Relaxed structures: GeSi5

In GeSi5, one Ge atom in 4 was replaced by Al, As or Sb. All runs used one cell of 24 atoms, in which the atoms and the lattice relaxed.

Al substituting for Ge in GeSi5 (P2/m), 1 in 4, spin-polarized, relaxed in PBE (GPAW):
24
Lattice="6.7746 3.8921 -0.0118 -6.7746 3.8921 0.0118 -0.0167 3.8921 9.6174" pbc="T T T"
Si 0.015 3.878 1.195
Si -3.418 5.838 1.188
Si 3.367 5.838 1.157
Si 0.015 7.799 1.195
Si -4.511 3.882 1.99
Si 2.263 3.903 1.978
Ge -1.142 5.838 2.031
Ge -1.158 1.946 2.06
Si 2.262 3.892 4.359
Si 2.262 7.784 4.359
Si -1.142 5.838 4.461
Si 5.641 5.838 4.454
Si -5.633 5.838 5.142
Si -2.274 3.889 5.243
Si 1.131 5.838 5.161
Si -2.274 7.787 5.243
Ge 1.114 5.838 7.596
Si -2.276 7.775 7.632
Si 4.499 7.793 7.62
Al 1.133 9.73 7.56
Si -3.36 5.838 8.444
Si 3.399 5.838 8.424
Si -0.057 3.892 8.46
Si -0.057 7.784 8.46

As substituting for Ge in GeSi5 (P2/m), 1 in 4, relaxed in PBE (GPAW):
24
Lattice="6.7625 3.9064 0.0099 -6.7625 3.9064 -0.0099 0.014 3.9064 9.5164" pbc="T T T"
Si 0.034 3.918 1.183
Si -3.408 5.86 1.182
Si 3.345 5.86 1.202
Si 0.034 7.801 1.183
Ge -1.122 1.953 1.976
Si -4.505 3.913 1.965
Si 2.257 3.899 1.975
Ge -1.134 5.86 1.992
Si 2.27 3.907 4.354
Si -1.129 5.86 4.408
Si 5.628 5.86 4.429
Si 2.27 7.812 4.354
Si -5.627 5.86 5.075
Si 1.135 5.86 5.091
Si -2.253 3.91 5.163
Si -2.253 7.809 5.163
Ge 1.164 5.86 7.502
Si -2.252 7.829 7.53
Si 4.51 7.797 7.54
As 1.144 9.766 7.535
Si -0.036 3.947 8.345
Si -0.036 7.772 8.345
Si -3.289 5.86 8.354
Si 3.424 5.86 8.353

Sb substituting for Ge in GeSi5 (P2/m), 1 in 4, relaxed in PBE (GPAW):
24
Lattice="6.8025 3.9274 0.0045 -6.8025 3.9274 -0.0045 0.0063 3.9274 9.5776" pbc="T T T"
Si 0.023 3.921 1.226
Si -3.429 5.891 1.19
Si 3.378 5.891 1.212
Si 0.023 7.861 1.226
Ge -1.146 1.964 2.034
Si -4.527 3.927 1.961
Si 2.276 3.928 1.966
Ge -1.144 5.891 2.004
Si 2.292 3.944 4.347
Si 2.292 7.838 4.347
Si -1.139 5.891 4.433
Si 5.64 5.891 4.46
Si -5.659 5.891 4.979
Si 1.136 5.891 5.114
Si -2.269 3.936 5.2
Si -2.269 7.846 5.2
Ge 1.17 5.891 7.542
Si 4.529 7.837 7.584
Si -2.274 7.873 7.579
Sb 1.141 9.819 7.579
Si -3.224 5.891 8.444
Si 3.438 5.891 8.406
Si -0.092 4.056 8.451
Si -0.092 7.726 8.451
